Sc2SnN3 (P-3m1)

This crystal was modelled from Sc2HfN3 (P-3m1) by replacing Hf by Sn.

How was it computed?
The geometry is from r2SCAN (VASP, 520 eV cutoff) under symmetry constraints. Single-point runs followed with RPA@r2SCAN (VASP). Values from PBEsol (GPAW) and the machine-learned potential PET-OMAD-S follow a separate relaxation.

Computing times, on virtual CPUs of a shared AMD EPYC server
Method | k-points | One run
r2SCAN (VASP) | 14×14×5 | not given
r2SCAN (GPAW) | 14×14×5 | 8.1 min on 8 CPUs
PBEsol (GPAW) | 14×14×5 | 8.3 min on 2 CPUs
LAK (VASP) | 14×14×5 | not given
v2-sregTM (VASP) | 14×14×5 | not given
HSE06 (VASP) | 12×12×4 | not given
RPA@r2SCAN (VASP) | n/a | not given
PET-OMAD-S | n/a | under 1 s on 1 CPU
One run is the wall time to compute the 6-atom cell from scratch, at fixed geometry with those k-points, plus any analysis of its bands, orbitals and charges, which differs between methods. HSE06 (VASP) takes its exact exchange from every second k-point along each axis. The RPA's time for a cell covers about twenty starts of its program, on the primitive cell and several k-meshes, which count as one run.

The RPA's numerical error is about 5 meV per atom in a crystal with a clear gap and 15 in one without, or at times three times that, so it doesn't resolve smaller differences. The density of states is a broadened average over interpolated bands, and can be 20% or more from the value at the Fermi level itself.

Where are the atoms?
The crystal is trigonal, P-3m1 (No. 164), with a = 3.200 Å, c = 7.967 Å. Its sites are N 1b (0, 0, 1/2), 2d (2/3, 1/3, 0.155); Sc 2d (1/3, 2/3, 0.347); Sn 1a (0, 0, 0).

What does the calculation predict?
Property | r2SCAN | PBEsol | RPA@r2SCAN | PET-OMAD-S
Formation energy (eV/atom) | −1.221 | −1.180 | −1.118 | −1.177
Volume per atom (Å³) | 11.77 | 11.51 | n/a | 11.60
Bulk modulus (GPa) | n/a | n/a | n/a | 180
Density of states at E_F (states/eV per atom) | 0.23 | 0.23 | n/a | n/a

It has no band gap in r2SCAN, and the states at the Fermi level are mainly Sc d. It has none in HSE06 either.

What is known of its stability?
At 0 K, PET-OMAD-S finds no imaginary vibration in a supercell of 24 atoms.